Relaxed structures: Pd4Cu3Sn2

Films of Pd4Cu3Sn2 were cut with (001) or (100) faces. Each has the bulk's composition, and bare surfaces. Indices refer to the conventional cell of the ordered crystal (C2/m). The in-plane lattice was held at the bulk's, and all atoms relaxed.

The (001) surface of Pd4Cu3Sn2 (C2/m), 15.9 Å film, relaxed in r2SCAN:
18
Lattice="4.0625 0 0 -2.0312 4.1445 0 0 0 28.144" pbc="T T F"
Cu 0 4.041 6.721
Pd 0 1.427 7.406
Sn 2.031 2.979 8.13
Pd 2.031 0.443 9.242
Cu 0 1.956 10.062
Pd 2.031 3.46 10.88
Sn 2.031 0.866 11.921
Pd 0 2.429 12.731
Cu 2.031 4.025 13.665
Cu 2.031 1.628 14.479
Pd 0 3.224 15.413
Sn 0 0.642 16.223
Pd 2.031 2.193 17.264
Cu 0 3.697 18.082
Pd 0 1.065 18.902
Sn 2.031 2.674 20.014
Pd 2.031 0.082 20.738
Cu 0 1.612 21.423

The (001) surface of Pd4Cu3Sn2 (C2/m), 15.9 Å film, relaxed in PBEsol:
18
Lattice="4.0293 0 0 -2.0146 4.1298 0 0 0 28.144" pbc="T T F"
Cu 0 3.962 6.758
Pd 0 1.358 7.462
Sn 2.015 2.911 8.18
Pd 2.015 0.383 9.27
Cu 0 1.908 10.096
Pd 2.015 3.425 10.906
Sn 2.015 0.849 11.936
Pd 0 2.415 12.742
Cu 2.015 4.006 13.669
Cu 2.015 1.627 14.475
Pd 0 3.217 15.402
Sn 0 0.654 16.208
Pd 2.015 2.208 17.238
Cu 0 3.725 18.048
Pd 0 1.12 18.874
Sn 2.015 2.722 19.964
Pd 2.015 0.145 20.682
Cu 0 1.671 21.386

The (100) surface of Pd4Cu3Sn2 (C2/m), 8.0 Å film, relaxed in r2SCAN:
18
Lattice="4.0625 0 0 0 8.2146 0 0 0 19.865" pbc="T T F"
Sn 0 5.834 6.542
Pd 0 0.293 6.719
Cu 0 3.063 6.87
Pd 2.031 4.566 7.783
Cu 2.031 7.269 7.821
Pd 2.031 1.798 7.955
Sn 0 0.614 9.336
Cu 0 3.273 9.264
Pd 0 6.041 9.306
Sn 2.031 4.739 10.529
Cu 2.031 2.08 10.601
Pd 2.031 7.527 10.559
Pd 0 3.555 11.91
Cu 0 6.298 12.044
Pd 0 0.787 12.082
Cu 2.031 2.29 12.995
Pd 2.031 5.06 13.146
Sn 2.031 7.734 13.323

The (100) surface of Pd4Cu3Sn2 (C2/m), 8.0 Å film, relaxed in PBEsol:
18
Lattice="4.0293 0 0 0 8.1726 0 0 0 19.865" pbc="T T F"
Sn 0 5.823 6.554
Pd 0 0.314 6.728
Cu 0 3.057 6.879
Pd 2.015 4.546 7.797
Cu 2.015 7.246 7.836
Pd 2.015 1.799 7.955
Sn 0 0.612 9.339
Cu 0 3.261 9.268
Pd 0 6.016 9.302
Sn 2.015 4.713 10.526
Cu 2.015 2.065 10.597
Pd 2.015 7.483 10.563
Pd 0 3.527 11.91
Cu 0 6.253 12.029
Pd 0 0.78 12.068
Cu 2.015 2.268 12.986
Pd 2.015 5.012 13.137
Sn 2.015 7.675 13.311
